Relaxed structures: ErPdGa

Films of ErPdGa with (001) faces were cut to different thicknesses. Each has the bulk's composition, and bare surfaces. The in-plane lattice was held at the bulk's, and all atoms relaxed.

ErPdGa (Pnma), spin-polarized, relaxed in PBEsol:
{"group": "Pnma", "cell": {"a": 6.849, "b": 4.394, "c": 7.561}, "sites": [["Er", "4c", 0.0215, 0.25, 0.8081], ["Ga", "4c", 0.1663, 0.25, 0.4276], ["Pd", "4c", 0.2174, 0.75, 0.6042]]}

The (001) surface of ErPdGa (Pnma), 3.8 Å film, spin-polarized, relaxed in PBEsol:
6
Lattice="6.849 0 0 0 4.394 0 0 0 15.9211" pbc="T T F"
Er 3.328 3.295 6.561
Pd 5.205 1.098 7.224
Ga 0.869 1.098 7.769
Ga 5.98 3.295 8.152
Pd 1.644 3.295 8.697
Er 3.521 1.098 9.361
